Relaxed structures: Ba6RhPd

One point defect at a time was put into Ba6RhPd: Pd vacancy; Ba vacancy (site 1 of 2). The perfect cell has 32 atoms. Its lattice was held, and the atoms relaxed.

Ba6RhPd (C2/m), relaxed in r2SCAN:
{"group": "C2/m", "cell": {"a": 7.8, "b": 13.77, "c": 7.792, "beta": 107.73}, "sites": [["Ba", "4i", 0.2476, 0, 0.7584], ["Ba", "8j", 0.2398, 0.1529, 0.2453], ["Pd", "2d", 0, 0.5, 0.5], ["Rh", "2a", 0, 0, 0]]}

Ba6RhPd (C2/m), relaxed in PBEsol:
{"group": "C2/m", "cell": {"a": 7.622, "b": 13.299, "c": 7.616, "beta": 108.14}, "sites": [["Ba", "4i", 0.2476, 0, 0.7574], ["Ba", "8j", 0.2406, 0.156, 0.2457], ["Pd", "2d", 0, 0.5, 0.5], ["Rh", "2a", 0, 0, 0]]}

A neutral Pd vacancy in Ba6RhPd (C2/m), 32-atom cell, relaxed in r2SCAN:
{"group": "C2/m", "cell": {"a": 19.435, "b": 13.77, "c": 15.155, "beta": 128.17}, "sites": [["Ba", "4i", 0.06, 0.5, 0.1894], ["Ba", "4i", 0.0608, 0, 0.6908], ["Ba", "4i", 0.1902, 0.5, 0.5614], ["Ba", "4i", 0.1967, 0, 0.0638], ["Ba", "8j", 0.0661, 0.3468, 0.6932], ["Ba", "8j", 0.0685, 0.1556, 0.1993], ["Ba", "8j", 0.1827, 0.3464, 0.0565], ["Ba", "8j", 0.1831, 0.1531, 0.5562], ["Pd", "2d", 0, 0.5, 0.5], ["Pd", "4i", 0.2498, 0, 0.7489], ["Rh", "4i", 0.121, 0, 0.3639], ["Rh", "4i", 0.1287, 0.5, 0.8763]]}

A neutral Pd vacancy in Ba6RhPd (C2/m), 32-atom cell, relaxed in PBEsol:
{"group": "C2/m", "cell": {"a": 19.036, "b": 13.299, "c": 14.759, "beta": 128.24}, "sites": [["Ba", "4i", 0.0596, 0.5, 0.1885], ["Ba", "4i", 0.0608, 0, 0.69], ["Ba", "4i", 0.19, 0.5, 0.5619], ["Ba", "4i", 0.1947, 0, 0.0634], ["Ba", "8j", 0.066, 0.3437, 0.6931], ["Ba", "8j", 0.0672, 0.158, 0.1961], ["Ba", "8j", 0.1836, 0.156, 0.5559], ["Ba", "8j", 0.184, 0.3437, 0.0575], ["Pd", "2d", 0, 0.5, 0.5], ["Pd", "4i", 0.2497, 0, 0.7483], ["Rh", "4i", 0.1211, 0, 0.3636], ["Rh", "4i", 0.129, 0.5, 0.8767]]}

A neutral Ba vacancy (site 1 of 2) in Ba6RhPd (C2/m), 32-atom cell, relaxed in r2SCAN:
31
Lattice="6.2985 6.8852 -7.3998 6.2985 -6.8852 -7.3998 -9.3015 -6.8852 -7.4548" pbc="T T T"
Rh 3.287 -6.885 -22.204
Ba -0.292 -8.942 -16.62
Ba -0.292 -4.829 -16.62
Ba 3.532 -2.102 -16.642
Rh 0.544 -6.885 -14.568
Ba 2.333 0 -13.081
Ba -1.71 -11.685 -12.994
Ba 2.147 -8.959 -13.043
Ba -1.693 -6.885 -12.999
Ba 2.147 -4.811 -13.043
Ba -1.71 -2.086 -12.994
Ba 6.128 -2.087 -12.982
Ba 10.123 0 -13.018
Pd -0.141 0 -11.253
Pd 3.615 -6.885 -11.17
Pd -4.222 -6.885 -11.117
Pd 7.569 0 -11.079
Ba 1.126 -2.093 -9.302
Ba 1.126 2.093 -9.302
Ba -6.793 -6.885 -9.229
Ba 1.027 -6.885 -9.234
Ba -2.766 -4.783 -9.242
Ba 5.042 -4.786 -9.246
Ba 4.948 0 -9.18
Ba 5.042 4.786 -9.246
Rh -1.483 -6.885 -7.467
Rh 2.36 0 -7.444
Ba -0.213 0 -5.8
Ba -0.171 -4.799 -5.582
Ba 3.604 -2.085 -5.582
Ba 3.604 2.085 -5.582

A neutral Ba vacancy (site 1 of 2) in Ba6RhPd (C2/m), 32-atom cell, relaxed in PBEsol:
31
Lattice="6.1811 6.6495 -7.2381 6.1811 -6.6495 -7.2381 -9.0634 -6.6495 -7.2368" pbc="T T T"
Rh 3.294 -6.649 -21.678
Ba -0.237 -8.68 -16.219
Ba -0.237 -4.619 -16.219
Ba 3.504 -2.082 -16.246
Rh 0.611 -6.649 -14.225
Ba 2.312 0 -12.753
Ba -1.623 -11.242 -12.66
Ba 2.152 -8.697 -12.72
Ba -1.61 -6.649 -12.67
Ba 2.152 -4.602 -12.72
Ba -1.623 -2.057 -12.66
Ba 6.027 -2.058 -12.681
Ba 9.924 0 -12.728
Pd -0.114 0 -10.952
Pd 3.573 -6.649 -10.898
Pd -4.079 -6.649 -10.823
Pd 7.424 0 -10.838
Ba 1.136 -2.068 -9.071
Ba 1.136 2.068 -9.071
Ba -6.61 -6.649 -8.989
Ba 1.038 -6.649 -9.009
Ba -2.677 -4.568 -9.008
Ba 4.955 -4.58 -9.037
Ba 4.867 0 -8.98
Ba 4.955 4.58 -9.037
Rh -1.429 -6.649 -7.265
Rh 2.347 0 -7.259
Ba -0.19 0 -5.65
Ba 3.561 -2.057 -5.452
Ba 3.561 2.057 -5.452
Ba -0.154 -4.591 -5.443
